Relaxed structures: PbO

In PbO, every Pb atom was replaced by Sr or Cd. Each began in the structure of PbO, and the atoms and the lattice relaxed within its symmetry.

PbO (Pbcm), relaxed in r2SCAN+D3(BJ) (VASP):
{"group": "Pbcm", "cell": {"a": 5.937, "b": 5.531, "c": 4.723}, "sites": [["O", "4d", 0.1337, 0.5927, 0.75], ["Pb", "4d", 0.2297, 0.5114, 0.25]]}

PbO (Pbcm), relaxed in vdW-DF2 (VASP):
{"group": "Pbcm", "cell": {"a": 6.241, "b": 5.843, "c": 4.955}, "sites": [["O", "4d", 0.1354, 0.5923, 0.75], ["Pb", "4d", 0.2206, 0.5181, 0.25]]}

PbO (Pbcm), relaxed in optB88-vdW (SIESTA) (doubtful: it relaxed to a cell whose proportions differ from the given one's by over 8%):
{"group": "Pbcm", "cell": {"a": 5.992, "b": 5.3, "c": 4.935}, "sites": [["O", "4d", 0.1485, 0.5602, 0.75], ["Pb", "4d", 0.2319, 0.5031, 0.25]]}

SrO (Fm-3m), relaxed in r2SCAN+D3(BJ) (VASP):
{"group": "Fm-3m", "cell": {"a": 5.149}, "sites": [["O", "4a", 0, 0, 0], ["Sr", "4b", 0, 0, 0.5]]}

SrO (Fm-3m), relaxed in vdW-DF2 (VASP):
{"group": "Fm-3m", "cell": {"a": 5.271}, "sites": [["O", "4a", 0, 0, 0], ["Sr", "4b", 0, 0, 0.5]]}

SrO (Fm-3m), relaxed in optB88-vdW (SIESTA):
{"group": "Fm-3m", "cell": {"a": 5.163}, "sites": [["O", "4a", 0, 0, 0], ["Sr", "4b", 0, 0, 0.5]]}

CdO (started in Fm-3m), relaxed in vdW-DF2 (VASP):
{"group": "I4/mmm", "cell": {"a": 3.452, "c": 4.884}, "sites": [["Cd", "2a", 0, 0, 0], ["O", "2b", 0, 0, 0.5]]}

CdO (Fm-3m), relaxed in optB88-vdW (SIESTA):
{"group": "Fm-3m", "cell": {"a": 4.733}, "sites": [["Cd", "4b", 0, 0, 0.5], ["O", "4a", 0, 0, 0]]}
